Relaxed structures: YLuSi2O7

One point defect at a time was put into YLuSi2O7: Si vacancy; O interstitial. The perfect cell has 33 atoms. Its lattice was held, and the atoms relaxed.

A neutral Si vacancy in YLuSi2O7 (C2), 33-atom cell, spin-polarized, relaxed in PBEsol:
32
Lattice="-5.8062 0 -4.6529 -4.3909 -4.4419 4.6146 -4.3909 4.4419 4.6146" pbc="T T T"
Si -4.692 0.008 -2.766
O -6.237 0.107 -2.261
Si -7.838 0.01 -1.933
O -3.788 0.002 -1.401
O -8.113 -1.358 -1.068
O -8.185 1.333 -1.025
Lu -6.784 -2.71 0.055
Y -6.796 2.687 0.102
O -5.425 -1.309 0.935
O -8.772 -3.105 0.956
O -5.375 1.281 0.951
O -8.865 3.076 0.994
O -9.738 -0.069 1.257
O -2.781 0.009 1.268
Si -5.735 -0.014 1.885
O -7.33 0.064 2.255
Si -8.918 -0.025 2.673
O -11.637 -0.006 3.297
O -4.853 -0.029 3.254
O -6.106 -2.588 3.356
O -5.915 2.613 3.451
O -9.195 -1.341 3.616
O -9.251 1.304 3.592
Y -4.387 -1.828 4.47
Lu -7.813 -2.728 4.602
Lu -4.363 1.668 4.568
Y -7.78 2.7 4.582
O -6.355 1.335 5.615
O -6.485 -1.354 5.651
O -10.759 0.049 6.033
Si -6.664 0.013 6.53
O -8.092 0.199 7.352

A neutral O interstitial in YLuSi2O7 (C2), 33-atom cell, relaxed in PBEsol:
34
Lattice="-5.8062 0 -4.6529 -4.3909 -4.4419 4.6146 -4.3909 4.4419 4.6146" pbc="T T T"
Si -4.716 -0.018 -2.733
O -6.294 0.047 -2.299
Si -7.886 -0.051 -1.924
O -3.866 -0.03 -1.337
O -8.153 -1.412 -1.052
O -8.225 1.27 -1.011
Y -6.806 2.671 -0.082
Lu -10.171 1.626 0.025
Lu -6.809 -2.743 0.054
O -5.453 -1.24 0.888
O -8.794 -3.128 0.984
O -5.356 1.401 1.012
O -8.843 3.069 0.99
O -9.69 -0.073 1.298
O -2.89 -0.068 1.318
Si -5.697 0.047 1.878
O -7.286 0.144 2.289
Si -8.865 -0.018 2.708
O -6.135 -2.327 3.141
O -11.702 0.009 3.31
O -4.855 0.027 3.275
O -5.743 2.858 3.527
O -9.125 -1.367 3.591
O -9.246 1.304 3.605
O -5.724 -3.559 3.851
Lu -7.792 -2.772 4.619
Y -4.418 -1.747 4.565
Y -7.805 2.666 4.596
O -6.379 1.263 5.618
O -6.382 -1.458 5.734
O -10.687 -0.072 5.918
Si -6.661 -0.06 6.532
O -8.272 -0.039 6.884
Si -9.82 -0.284 7.247
